Tetragonal Ta2NbC3 from first principles

The starting structure is that of TaC (Fm-3m), with 1/3 of the Ta replaced by Nb in one ordered arrangement.

How was it computed?
The geometry is from r2SCAN (500 eV cutoff) under symmetry constraints. Values from the hybrid HSE06 follow a separate relaxation.

Computing times, on virtual CPUs of a shared AMD EPYC server
Method | k-points | One run
r2SCAN | 9×9×2 | 37 s on 1 CPU
r2SCAN+SOC | 9×9×2 | 91 s on 1 CPU
HSE06 | 9×9×2 | 78 s on 4 CPUs
PBEsol+DMFT (w2dynamics) | 12×12×4 | not given
One run is the wall time to compute the 12-atom cell from scratch, at fixed geometry with those k-points, plus any analysis of its bands, orbitals and charges, which differs between methods. DMFT's k-points and times are for primitive cells, which can have fewer atoms, and one run covers its bands and all the iterations of its loop.

The formation energy's elemental references include diamond-cubic C. The resistivity is only the part that phonons cause in a perfect, ordered crystal, by the Boltzmann equation with harmonic phonons and no thermal expansion. In tests, half of 74 compounds measured 1.1 to 2 times r2SCAN's value, or 1.2 to 2.1 times PBEsol's, in part from their defects. A quarter measured more, carbides often several times as much, and a few about a third less than was computed. Spin-orbit coupling is left out, and can matter with Ta: in tests with Ta, W, Re, Ir and Pt, leaving it out put the resistivity 4 to 36% low. The mean over directions is the inverse of the mean conductivity, and is near a polycrystal's value. HSE06 tends to make a metal's bands too wide and its moments too large, so a GGA is often nearer to measurement.

What does the calculation predict?
Property | Method and value
Formation energy (eV/atom) | r2SCAN gives −0.721, HSE06 gives −0.724
Volume per atom (Å³) | r2SCAN gives 11.17, HSE06 gives 11.03
Resistivity from phonons at 300 K (mean over directions), in μΩ cm | r2SCAN gives 23.8
Bulk modulus (GPa) | HSE06 gives 343

It has no band gap in r2SCAN, and the states at the Fermi level are mainly Ta d and Nb d. It has none in HSE06 either. PBEsol in a DFT program disagrees on the resistivity from phonons at 300 K (mean over directions), giving 17.5 μΩ cm. Dynamical mean-field theory (PBEsol+DMFT in w2dynamics; U = 3 eV and J = 0.48 eV on Nb d) describes the paramagnet at 600 K. Such results depend on U and J. The paramagnet is a Fermi liquid. It has a mass enhancement of 1.0 and no large unscreened d moment.

What is known of its stability?
At 0 K, r2SCAN finds no imaginary vibration in a supercell of 384 atoms.

Where are the atoms?
{"space_group": "P4/nmm (No. 129, origin choice 1)", "abc_angstrom": [3.16, 3.16, 13.419], "angles": [90, 90, 90], "sites": [["C", "2c", 0.5, 0, 0.086], ["C", "2c", 0, 0.5, 0.2509], ["C", "2c", 0.5, 0, 0.4151], ["Nb", "2c", 0, 0.5, 0.0797], ["Ta", "2c", 0.5, 0, 0.2495], ["Ta", "2c", 0, 0.5, 0.4197]]}